Relaxed structures: TiPt3

The outermost plane of Pt on both faces of a (100) film of TiPt3 was replaced by Ni, Pd or Ir. The film has 16 atoms in its cell. They relaxed, at the in-plane lattice that an earlier step gave it.

A (100) film of TiPt3, about 8 Å thick, relaxed in PBEsol:
16
Lattice="3.878 0 0 0 7.9044 0 0 0 18.817" pbc="T T F"
Pt 1.939 0 6.483
Pt 0 1.995 6.561
Pt 0 5.909 6.561
Ti 1.939 3.952 6.677
Ti 0 0 8.302
Pt 0 3.952 8.395
Pt 1.939 1.992 8.466
Pt 1.939 5.912 8.466
Pt 1.939 0 10.422
Pt 0 1.96 10.351
Pt 0 5.944 10.351
Ti 1.939 3.952 10.515
Ti 0 0 12.14
Pt 1.939 1.957 12.256
Pt 0 3.952 12.334
Pt 1.939 5.948 12.256

A (100) film of TiPt3, about 8 Å thick, relaxed in r2SCAN:
16
Lattice="3.878 0 0 0 7.9044 0 0 0 18.817" pbc="T T F"
Pt 1.939 0 6.434
Pt 0 2.026 6.512
Pt 0 5.879 6.512
Ti 1.939 3.952 6.657
Ti 0 0 8.266
Pt 0 3.952 8.394
Pt 1.939 1.978 8.456
Pt 1.939 5.926 8.456
Pt 1.939 0 10.423
Pt 0 1.974 10.361
Pt 0 5.93 10.361
Ti 1.939 3.952 10.551
Ti 0 0 12.16
Pt 1.939 1.927 12.305
Pt 1.939 5.978 12.305
Pt 0 3.952 12.383

A (100) film of TiPt3, about 8 Å thick, with Ni for the outermost Pt, relaxed in PBEsol:
16
Lattice="3.878 0 0 0 7.9044 0 0 0 18.8498" pbc="T T F"
Ni 1.939 0 6.796
Ni 0 1.83 6.825
Ti 1.939 3.952 6.768
Ni 0 6.075 6.825
Pt 0 3.952 8.289
Ti 0 0 8.447
Pt 1.939 1.957 8.42
Pt 1.939 5.948 8.42
Pt 0 1.995 10.43
Ti 1.939 3.952 10.403
Pt 0 5.909 10.43
Pt 1.939 0 10.561
Ni 1.939 2.123 12.024
Ni 1.939 5.782 12.024
Ti 0 0 12.082
Ni 0 3.952 12.053

A (100) film of TiPt3, about 8 Å thick, with Ni for the outermost Pt, relaxed in r2SCAN:
16
Lattice="3.878 0 0 0 7.9044 0 0 0 18.8498" pbc="T T F"
Ti 1.939 3.952 6.747
Ni 1.939 0 6.755
Ni 0 1.809 6.796
Ni 0 6.095 6.796
Pt 0 3.952 8.249
Ti 0 0 8.444
Pt 1.939 1.94 8.405
Pt 1.939 5.964 8.405
Pt 0 2.012 10.445
Ti 1.939 3.952 10.406
Pt 0 5.893 10.445
Pt 1.939 0 10.601
Ti 0 0 12.102
Ni 1.939 2.143 12.054
Ni 0 3.952 12.095
Ni 1.939 5.761 12.054

A (100) film of TiPt3, about 8 Å thick, with Pd for the outermost Pt, relaxed in PBEsol:
16
Lattice="3.878 0 0 0 7.9044 0 0 0 18.8498" pbc="T T F"
Pd 1.939 0 6.532
Pd 0 2.057 6.517
Pd 0 5.847 6.517
Ti 1.939 3.952 6.754
Ti 0 0 8.367
Pt 0 3.952 8.422
Pt 1.939 1.98 8.461
Pt 1.939 5.925 8.461
Pt 1.939 0 10.427
Pt 0 1.972 10.389
Pt 0 5.932 10.389
Ti 1.939 3.952 10.483
Ti 0 0 12.096
Pd 1.939 1.895 12.333
Pd 0 3.952 12.318
Pd 1.939 6.009 12.333

A (100) film of TiPt3, about 8 Å thick, with Pd for the outermost Pt, relaxed in r2SCAN:
16
Lattice="3.878 0 0 0 7.9044 0 0 0 18.8498" pbc="T T F"
Pd 0 2.093 6.449
Pd 0 5.812 6.449
Pd 1.939 0 6.479
Ti 1.939 3.952 6.737
Ti 0 0 8.356
Pt 1.939 1.962 8.442
Pt 0 3.952 8.415
Pt 1.939 5.943 8.442
Pt 1.939 0 10.434
Pt 0 1.991 10.408
Pt 0 5.914 10.408
Ti 1.939 3.952 10.494
Ti 0 0 12.112
Pd 1.939 1.86 12.401
Pd 0 3.952 12.371
Pd 1.939 6.045 12.401

A (100) film of TiPt3, about 8 Å thick, with Ir for the outermost Pt, relaxed in PBEsol:
16
Lattice="3.878 0 0 0 7.9044 0 0 0 18.8498" pbc="T T F"
Ir 1.939 0 6.601
Ir 0 1.828 6.64
Ti 1.939 3.952 6.601
Ir 0 6.076 6.64
Pt 0 3.952 8.265
Ti 0 0 8.4
Pt 1.939 2.021 8.456
Pt 1.939 5.883 8.456
Pt 0 1.931 10.394
Ti 1.939 3.952 10.45
Pt 0 5.974 10.394
Pt 1.939 0 10.585
Ti 0 0 12.249
Ir 1.939 2.124 12.21
Ir 0 3.952 12.248
Ir 1.939 5.78 12.21

A (100) film of TiPt3, about 8 Å thick, with Ir for the outermost Pt, relaxed in r2SCAN:
16
Lattice="3.878 0 0 0 7.9044 0 0 0 18.8498" pbc="T T F"
Ir 1.939 0 6.557
Ir 0 1.835 6.61
Ti 1.939 3.952 6.58
Ir 0 6.07 6.61
Pt 0 3.952 8.253
Ti 0 0 8.374
Pt 1.939 2.015 8.449
Pt 1.939 5.89 8.449
Pt 0 1.938 10.401
Pt 0 5.967 10.401
Ti 1.939 3.952 10.476
Pt 1.939 0 10.597
Ir 1.939 2.117 12.239
Ir 1.939 5.787 12.239
Ti 0 0 12.27
Ir 0 3.952 12.293
